Relaxed structures: BN

In a sheet of BN, one N atom in 16 was replaced by C, O or Ge. All runs used one cell of 32 atoms, in which the atoms and the in-plane lattice relaxed.

Ge substituting for N in a sheet of BN, 1 in 16, spin-polarized, relaxed in PBEsol (GPAW):
32
Lattice="10.0442 0 0 -5.0221 8.6986 0 0 0 13" pbc="T T F"
N 5.016 1.443 6.232
N 3.764 3.624 6.238
N 6.269 3.624 6.238
B 5.016 4.347 6.204
N -2.513 5.799 6.232
N 2.501 5.799 6.232
N 5.016 5.794 6.238
B 3.776 2.175 6.31
B 6.257 2.175 6.31
B 2.514 4.359 6.31
B 7.518 4.359 6.31
B -1.261 6.522 6.315
B 1.25 6.522 6.315
B 3.755 6.508 6.31
B 6.278 6.508 6.31
B -0.006 8.697 6.315
N -0.006 5.792 6.355
N -1.266 7.974 6.355
N 1.254 7.974 6.355
B -0.006 4.352 6.548
B -2.513 8.694 6.548
B 2.501 8.694 6.548
N 2.552 1.459 6.596
N 7.481 1.459 6.596
N -1.294 3.657 6.596
N 1.283 3.657 6.596
N -3.759 7.926 6.596
N 3.747 7.926 6.596
B 1.455 2.291 7.034
B 8.577 2.291 7.034
B 5.016 8.459 7.034
Ge -0.006 1.448 8.112
